Crystal record: Co5C8 (F-43m)

This crystal was built from Co5O8 (I-4m2) by replacing O by C.

Method
The geometry is from PBEsol (GPAW, 850 eV cutoff) under symmetry constraints. Single-point runs followed with optB88-vdW (VASP).

Computing times, on virtual CPUs of a shared server
Method | k-points | Work | Runs | Total CPU time
optB88-vdW (VASP) | 7×7×7 | 4 cells of 13 atoms, fixed geometry | 8 | 1.8 h
This crystal was computed as one of a series. A total includes any relaxation, mostly from another method's geometry, and further runs for band edges, spin states, other properties or references, whose cells and meshes can differ.

The formation energy's elemental references include diamond-cubic C. The spins were started parallel, and another order may lie lower.

Structure
The crystal is cubic (F-43m). Its primitive cell in fractional coordinates:
a, b, c = 5.826, 5.826, 5.826 Å; α, β, γ = 60°, 60°, 60°
C 0.1239 0.1239 0.1239
C 0.1239 0.1239 0.6282
C 0.1239 0.6282 0.1239
C 0.6282 0.1239 0.1239
C 0.9628 0.6791 0.6791
C 0.6791 0.9628 0.6791
C 0.6791 0.6791 0.9628
C 0.6791 0.6791 0.6791
Co 0.8959 0.8959 0.8959
Co 0.8959 0.8959 0.3123
Co 0.25 0.25 0.25
Co 0.3123 0.8959 0.8959
Co 0.8959 0.3123 0.8959

Stability
In PBEsol it is unstable against its elements.

Properties
Method | Formation energy (eV/atom) | Spin moment per atom (μB) | Volume per atom (Å³)
PBEsol | 1.186 | 0.08 | 10.76
optB88-vdW | n/a | 0.00 | n/a

It has no band gap in PBEsol, and the states at the Fermi level are mainly Co d.